Relaxed structures: IrRh3Cu3

Films of IrRh3Cu3 with (0001) faces were cut to different thicknesses. Each has the bulk's composition, and bare surfaces. Indices refer to the conventional cell of the ordered crystal (P63/m). The in-plane lattice was held at the bulk's, and all atoms relaxed.

The (0001) surface of IrRh3Cu3 (P63/m), 4.3 Å film, relaxed in r2SCAN:
14
Lattice="6.9604 0 0 -3.4802 6.0279 0 0 0 15.1558" pbc="T T F"
Rh 3.936 0.499 6.51
Cu -0.504 1.372 6.514
Rh 1.944 2.37 6.51
Rh 4.561 3.159 6.51
Cu 2.544 4.905 6.514
Cu -2.04 5.778 6.514
Ir 0 4.019 6.563
Cu 5.52 0.249 8.641
Cu 0.936 1.123 8.641
Ir 3.48 2.009 8.593
Rh -1.081 2.869 8.646
Rh 1.536 3.658 8.646
Cu 3.984 4.656 8.641
Rh -0.456 5.529 8.646

The (0001) surface of IrRh3Cu3 (P63/m), 6.5 Å film, relaxed in r2SCAN:
21
Lattice="6.9604 0 0 -3.4802 6.0279 0 0 0 17.3116" pbc="T T F"
Rh 3.929 0.545 6.5
Cu -0.497 1.375 6.524
Rh 1.988 2.353 6.5
Rh 4.524 3.13 6.5
Ir 0 4.019 6.538
Cu 2.538 4.91 6.524
Cu -2.041 5.771 6.524
Cu 5.528 0.264 8.656
Cu 0.945 1.108 8.656
Ir 3.48 2.009 8.656
Rh -1.026 2.883 8.656
Rh 1.496 3.698 8.656
Cu 3.968 4.656 8.656
Rh -0.471 5.475 8.656
Rh 3.929 0.545 10.812
Cu -0.497 1.375 10.788
Rh 1.988 2.353 10.812
Rh 4.524 3.13 10.812
Ir 0 4.019 10.774
Cu 2.538 4.91 10.788
Cu -2.041 5.771 10.788

The (0001) surface of IrRh3Cu3 (P63/m), 8.6 Å film, relaxed in r2SCAN:
28
Lattice="6.9604 0 0 -3.4802 6.0279 0 0 0 19.4674" pbc="T T F"
Rh 3.94 0.538 6.502
Cu -0.497 1.386 6.511
Rh 1.976 2.347 6.502
Rh 4.525 3.143 6.502
Ir 0 4.019 6.538
Cu 2.528 4.904 6.511
Cu -2.031 5.765 6.511
Cu 5.529 0.259 8.645
Cu 0.94 1.11 8.645
Ir 3.48 2.009 8.616
Cu 3.971 4.659 8.645
Rh -0.997 2.847 8.681
Rh 1.513 3.741 8.681
Rh -0.516 5.468 8.681
Rh 3.996 0.56 10.786
Cu -0.491 1.369 10.823
Rh 1.967 2.287 10.786
Rh 4.477 3.181 10.786
Cu 2.54 4.918 10.823
Cu -2.049 5.769 10.823
Ir 0 4.019 10.851
Ir 3.48 2.009 12.93
Cu 5.511 0.262 12.957
Cu 0.952 1.124 12.957
Rh -1.045 2.885 12.965
Rh 1.504 3.681 12.965
Cu 3.977 4.642 12.957
Rh -0.46 5.49 12.965

The (0001) surface of IrRh3Cu3 (P63/m), 10.8 Å film, relaxed in r2SCAN:
35
Lattice="6.9604 0 0 -3.4802 6.0279 0 0 0 21.6232" pbc="T T F"
Rh 3.943 0.539 6.492
Cu -0.5 1.385 6.504
Rh 1.975 2.343 6.492
Rh 4.522 3.146 6.492
Ir 0 4.019 6.534
Cu 2.531 4.903 6.504
Cu -2.031 5.769 6.504
Cu 5.528 0.261 8.641
Cu 0.942 1.11 8.641
Ir 3.48 2.009 8.606
Cu 3.97 4.657 8.641
Rh -1.008 2.858 8.677
Rh 1.509 3.726 8.677
Rh -0.501 5.472 8.677
Rh 4.008 0.578 10.812
Cu -0.487 1.365 10.812
Rh 1.977 2.268 10.812
Rh 4.456 3.182 10.812
Ir 0 4.019 10.812
Cu 2.542 4.923 10.812
Cu -2.055 5.768 10.812
Rh -1.008 2.858 12.947
Rh 1.509 3.726 12.947
Rh -0.501 5.472 12.947
Cu 5.528 0.261 12.982
Cu 0.942 1.11 12.982
Ir 3.48 2.009 13.018
Cu 3.97 4.657 12.982
Rh 3.943 0.539 15.131
Cu -0.5 1.385 15.119
Rh 1.975 2.343 15.131
Rh 4.522 3.146 15.131
Ir 0 4.019 15.089
Cu 2.531 4.903 15.119
Cu -2.031 5.769 15.119
